Relaxed structures: CaSi2

In CaSi2, one Si atom in 16 (site 1 of 2) was replaced by Al, As or In. All runs used one cell of 24 atoms, in which the atoms and the lattice relaxed.

Al substituting for Si (site 1 of 2) in CaSi2 (R-3m), 1 in 16, relaxed in r2SCAN (VASP):
{"group": "R3m", "cell": {"a": 7.789, "c": 30.413}, "sites": [["Al", "3a", 0, 0, 0.654], ["Ca", "3a", 0, 0, 0.08], ["Ca", "3a", 0, 0, 0.9197], ["Ca", "9b", 0.0025, 0.5013, 0.9198], ["Ca", "9b", 0.167, 0.334, 0.413], ["Si", "3a", 0, 0, 0.1819], ["Si", "3a", 0, 0, 0.3462], ["Si", "3a", 0, 0, 0.8174], ["Si", "9b", 0.0031, 0.5016, 0.6539], ["Si", "9b", 0.1668, 0.3337, 0.151], ["Si", "9b", 0.1669, 0.3338, 0.5153], ["Si", "9b", 0.1688, 0.3376, 0.6806]]}

As substituting for Si (site 1 of 2) in CaSi2 (R-3m), 1 in 16, relaxed in r2SCAN (VASP):
{"group": "R3m", "cell": {"a": 7.761, "c": 30.358}, "sites": [["As", "3a", 0, 0, 0.3459], ["Ca", "3a", 0, 0, 0.0797], ["Ca", "3a", 0, 0, 0.9181], ["Ca", "9b", 0.1669, 0.3337, 0.2535], ["Ca", "9b", 0.1681, 0.3362, 0.4139], ["Si", "3a", 0, 0, 0.1823], ["Si", "3a", 0, 0, 0.6539], ["Si", "3a", 0, 0, 0.8174], ["Si", "9b", 0.0004, 0.5002, 0.3475], ["Si", "9b", 0.0005, 0.5003, 0.1823], ["Si", "9b", 0.0121, 0.5061, 0.6529], ["Si", "9b", 0.1668, 0.3336, 0.1508]]}

In substituting for Si (site 1 of 2) in CaSi2 (R-3m), 1 in 16, relaxed in r2SCAN (VASP):
{"group": "R3m", "cell": {"a": 7.829, "c": 30.558}, "sites": [["Ca", "3a", 0, 0, 0.0813], ["Ca", "3a", 0, 0, 0.92], ["Ca", "9b", 0.009, 0.5045, 0.9188], ["Ca", "9b", 0.167, 0.334, 0.4128], ["In", "3a", 0, 0, 0.65], ["Si", "3a", 0, 0, 0.1813], ["Si", "3a", 0, 0, 0.3461], ["Si", "3a", 0, 0, 0.8171], ["Si", "9b", 0.0051, 0.5025, 0.6543], ["Si", "9b", 0.1674, 0.3347, 0.5153], ["Si", "9b", 0.1676, 0.3352, 0.151], ["Si", "9b", 0.1726, 0.3452, 0.6824]]}

In substituting for Si (site 1 of 2) in CaSi2 (R-3m), 1 in 16, relaxed in PBEsol (VASP):
{"group": "R3m", "cell": {"a": 7.797, "c": 30.03}, "sites": [["Ca", "3a", 0, 0, 0.081], ["Ca", "3a", 0, 0, 0.9204], ["Ca", "9b", 0.0002, 0.5001, 0.0792], ["Ca", "9b", 0.0108, 0.5054, 0.9192], ["In", "3a", 0, 0, 0.6499], ["Si", "3a", 0, 0, 0.1815], ["Si", "3a", 0, 0, 0.3458], ["Si", "3a", 0, 0, 0.8167], ["Si", "9b", 0.005, 0.5025, 0.6542], ["Si", "9b", 0.1674, 0.3348, 0.5159], ["Si", "9b", 0.1678, 0.3356, 0.1506], ["Si", "9b", 0.1725, 0.345, 0.6826]]}
